Relaxed structures: W4Mo3

Films of W4Mo3 with (11-20) faces were cut to different thicknesses. Each has the bulk's composition, and bare surfaces. Indices refer to the conventional cell of the ordered crystal (R3m). On the cubic axes of the simpler crystal in which Mo and W aren't told apart, (11-20) is of the type {110}. The in-plane lattice was held at the bulk's, and all atoms relaxed.

The (11-20) surface of W4Mo3 (R3m), 4.4 Å film, relaxed in r2SCAN:
14
Lattice="6.8856 0.0006 0 -2.9046 7.1798 0 0 0 15.2239" pbc="T T F"
W 4.711 0.526 6.623
W 0.36 1.539 6.578
Mo 2.901 2.545 6.58
W 5.434 3.584 6.607
Mo 1.077 4.625 6.584
Mo 3.622 5.649 6.562
W -0.728 6.664 6.602
Mo 2.529 1.035 8.64
W 0.724 3.074 8.622
W 3.259 4.115 8.601
W -1.092 5.129 8.646
Mo 1.448 6.135 8.644
W 3.981 7.173 8.617
Mo 5.075 2.059 8.662

The (11-20) surface of W4Mo3 (R3m), 4.4 Å film, relaxed in PBEsol:
14
Lattice="6.8474 0 0 -2.8891 7.1415 0 0 0 15.2239" pbc="T T F"
W 4.685 0.521 6.623
W 0.359 1.532 6.581
Mo 2.883 2.531 6.588
W 5.402 3.564 6.608
Mo 1.074 4.602 6.592
Mo 3.6 5.617 6.571
W -0.726 6.628 6.603
Mo 2.518 1.031 8.632
W 0.718 3.057 8.62
W 3.241 4.092 8.601
W -1.086 5.103 8.643
Mo 1.439 6.102 8.636
W 3.958 7.135 8.616
Mo 5.045 2.046 8.653

The (11-20) surface of W4Mo3 (R3m), 6.7 Å film, relaxed in r2SCAN:
21
Lattice="6.8856 0.0006 0 -2.9046 7.1798 0 0 0 17.4478" pbc="T T F"
W 4.713 0.523 6.58
W 0.359 1.538 6.565
Mo 2.897 2.553 6.559
W 5.431 3.59 6.569
Mo 1.073 4.617 6.554
Mo 3.629 5.649 6.552
W -0.725 6.661 6.568
W 0 0.003 8.724
Mo 2.537 1.027 8.724
Mo 5.069 2.049 8.724
W 0.723 3.07 8.724
W 3.257 4.105 8.724
W -1.089 5.132 8.724
Mo 1.448 6.157 8.724
W 4.713 0.523 10.868
W 0.359 1.538 10.883
Mo 2.897 2.553 10.889
W 5.431 3.59 10.879
Mo 1.073 4.617 10.893
Mo 3.629 5.649 10.896
W -0.725 6.661 10.879

The (11-20) surface of W4Mo3 (R3m), 6.7 Å film, relaxed in PBEsol:
21
Lattice="6.8474 0 0 -2.8891 7.1415 0 0 0 17.4478" pbc="T T F"
W 4.686 0.518 6.589
W 0.358 1.53 6.573
Mo 2.879 2.54 6.574
W 5.4 3.569 6.577
Mo 1.07 4.594 6.571
Mo 3.606 5.618 6.568
W -0.722 6.627 6.578
W -0.001 0.002 8.724
Mo 2.524 1.021 8.724
Mo 5.039 2.036 8.724
W 0.718 3.054 8.724
W 3.239 4.082 8.724
W -1.082 5.105 8.724
Mo 1.438 6.124 8.724
W 4.686 0.518 10.859
W 0.358 1.53 10.875
Mo 2.879 2.54 10.874
W 5.4 3.569 10.87
Mo 1.07 4.594 10.877
Mo 3.606 5.618 10.88
W -0.722 6.627 10.87

The (11-20) surface of W4Mo3 (R3m), 8.9 Å film, relaxed in r2SCAN:
28
Lattice="6.8856 0.0006 0 -2.9046 7.1798 0 0 0 19.6717" pbc="T T F"
Mo 2.901 2.546 6.546
Mo 1.064 4.623 6.541
Mo 3.632 5.651 6.539
W 4.712 0.526 6.574
W 0.357 1.539 6.558
W -1.45 3.585 6.564
W -0.726 6.661 6.564
W -0.001 0.001 8.709
Mo 2.537 1.027 8.716
Mo 5.069 2.05 8.722
W 0.724 3.072 8.706
W 3.258 4.105 8.699
W -1.089 5.131 8.716
Mo 1.446 6.155 8.713
Mo 3.617 5.64 10.95
W 4.71 0.515 10.973
W 0.363 1.541 10.956
Mo 2.899 2.565 10.958
W -1.453 3.591 10.963
Mo 1.085 4.617 10.956
W -0.728 6.662 10.965
Mo 2.516 1.033 13.131
Mo 5.084 2.061 13.132
W 0.727 3.071 13.108
W 3.26 4.116 13.097
W -1.096 5.129 13.114
Mo 1.449 6.136 13.126
W -2.903 7.175 13.107

The (11-20) surface of W4Mo3 (R3m), 8.9 Å film, relaxed in PBEsol:
28
Lattice="6.8474 0 0 -2.8891 7.1415 0 0 0 19.6717" pbc="T T F"
W 4.684 0.521 6.59
W 0.357 1.531 6.576
Mo 2.886 2.534 6.566
W 5.404 3.566 6.579
Mo 1.063 4.599 6.564
Mo 3.607 5.619 6.562
W -0.723 6.626 6.579
W 6.846 0.001 8.718
Mo 2.525 1.022 8.725
Mo 5.039 2.038 8.73
W 0.719 3.056 8.715
W 3.239 4.082 8.709
W -1.083 5.105 8.723
Mo 1.438 6.122 8.723
W 0.362 1.534 10.949
Mo 2.882 2.551 10.949
Mo 1.08 4.593 10.946
Mo 3.594 5.608 10.942
W 4.684 0.511 10.963
W 5.401 3.572 10.954
W -0.725 6.626 10.956
Mo 2.507 1.028 13.108
Mo 5.051 2.048 13.11
W 0.721 3.056 13.093
W 3.24 4.091 13.082
W -1.087 5.101 13.096
Mo 1.441 6.104 13.105
W 3.959 7.137 13.093

The (11-20) surface of W4Mo3 (R3m), 11.1 Å film, relaxed in r2SCAN:
35
Lattice="6.8856 0.0006 0 -2.9046 7.1798 0 0 0 21.8956" pbc="T T F"
Mo 3.632 5.649 6.548
W 4.714 0.522 6.582
W 0.357 1.537 6.563
Mo 2.896 2.552 6.555
W 5.433 3.584 6.573
Mo 1.069 4.621 6.552
W -0.725 6.667 6.571
W 0 0.001 8.703
Mo 2.535 1.026 8.702
Mo 5.069 2.051 8.709
W 0.724 3.074 8.702
W 3.257 4.104 8.695
W -1.09 5.13 8.709
Mo 1.448 6.155 8.702
W 4.712 0.512 10.948
W 0.362 1.539 10.948
Mo 2.898 2.569 10.948
W 5.431 3.593 10.948
Mo 1.085 4.612 10.948
Mo 3.618 5.64 10.948
W -0.729 6.666 10.948
W 0 0.001 13.193
Mo 2.535 1.026 13.194
Mo 5.069 2.051 13.187
W 0.724 3.074 13.194
W 3.257 4.104 13.201
W -1.09 5.13 13.186
Mo 1.448 6.155 13.194
W 4.714 0.522 15.314
W 0.357 1.537 15.333
Mo 2.896 2.552 15.341
W 5.433 3.584 15.322
Mo 1.069 4.621 15.344
Mo 3.632 5.649 15.347
W -0.725 6.667 15.325

The (11-20) surface of W4Mo3 (R3m), 11.1 Å film, relaxed in PBEsol:
35
Lattice="6.8474 0 0 -2.8891 7.1415 0 0 0 21.8956" pbc="T T F"
W 4.686 0.517 6.601
W 0.357 1.53 6.585
Mo 2.88 2.539 6.58
W 5.402 3.565 6.594
Mo 1.066 4.597 6.579
Mo 3.608 5.616 6.576
W -0.722 6.631 6.591
W -0.001 0.001 8.717
Mo 2.523 1.021 8.716
Mo 5.039 2.038 8.723
W 0.72 3.057 8.717
W 3.238 4.081 8.71
W -1.084 5.104 8.724
Mo 1.439 6.123 8.716
W 4.685 0.508 10.948
W 0.361 1.531 10.948
Mo 2.881 2.555 10.948
W 5.4 3.573 10.948
Mo 1.08 4.589 10.948
Mo 3.595 5.608 10.948
W -0.724 6.63 10.948
W -0.001 0.001 13.179
Mo 2.523 1.021 13.179
Mo 5.039 2.038 13.173
W 0.72 3.057 13.179
W 3.238 4.081 13.186
W -1.084 5.104 13.172
Mo 1.439 6.123 13.18
W 4.686 0.517 15.294
W 0.357 1.53 15.311
Mo 2.88 2.539 15.316
W 5.402 3.565 15.302
Mo 1.066 4.597 15.316
Mo 3.608 5.616 15.32
W -0.722 6.631 15.305
